ScMn6Sn3Si3 (P-6m2)

The starting structure is that of MgMn6Sn6 (P6/mmm), with Mg replaced by Sc and half of the Sn replaced by Si in one ordered arrangement.

Structure relaxed by PBEsol in the program VASP. Relaxed separately: the machine-learned potential PET-OMat-S.

Computing times, on virtual CPUs of a shared server
Method | k-points | One run
PBEsol (VASP) | 8×8×4 | 2.9 min on 16 CPUs
PET-OMat-S | n/a | under 1 s on 1 CPU
One run is the wall time to compute the 13-atom cell from scratch, at fixed geometry with those k-points, plus any analysis of its bands, orbitals and charges, which differs between methods.

The density of states is a broadened average over interpolated bands, and can be 20% or more from the value at the Fermi level itself. The formation energy's elemental references include antiferromagnetic fcc Mn. Bulk ScMn6Sn3Si3 was computed with parallel spins. At its relaxed geometry under PBEsol, one antiparallel start ends about 155 meV per magnetic atom higher, and no other order was tried.

data_ScMn6Sn3Si3
_symmetry_space_group_name_H-M 'P-6m2'
_symmetry_Int_Tables_number 187
_cell_length_a 5.092
_cell_length_b 5.092
_cell_length_c 8.535
_cell_angle_alpha 90
_cell_angle_beta 90
_cell_angle_gamma 120
loop_
_atom_site_label
_atom_site_fract_x
_atom_site_fract_y
_atom_site_fract_z
Si1 0 0 0.3175
Si2 0.6667 0.3333 0
Sc1 0 0 0
Mn1 0.5042 0.0083 0.2414
Sn1 0.3333 0.6667 0
Sn2 0.6667 0.3333 0.5
Sn3 0.3333 0.6667 0.5

Property | Method and value
Formation energy (eV/atom) | PBEsol gives −0.249, PET-OMat-S gives −0.204
Spin moment per atom (μB) | PBEsol gives 0.89
Volume per atom (Å³) | PBEsol gives 14.74, PET-OMat-S gives 15.24
Bulk modulus (GPa) | PET-OMat-S gives 114
Density of states within 0.4 eV of E_F (states/eV per atom) | PBEsol gives 0.61

It has no band gap in PBEsol, and the states at the Fermi level are mainly Mn d.

At 0 K, PET-OMat-S finds no imaginary vibration in a supercell of 52 atoms.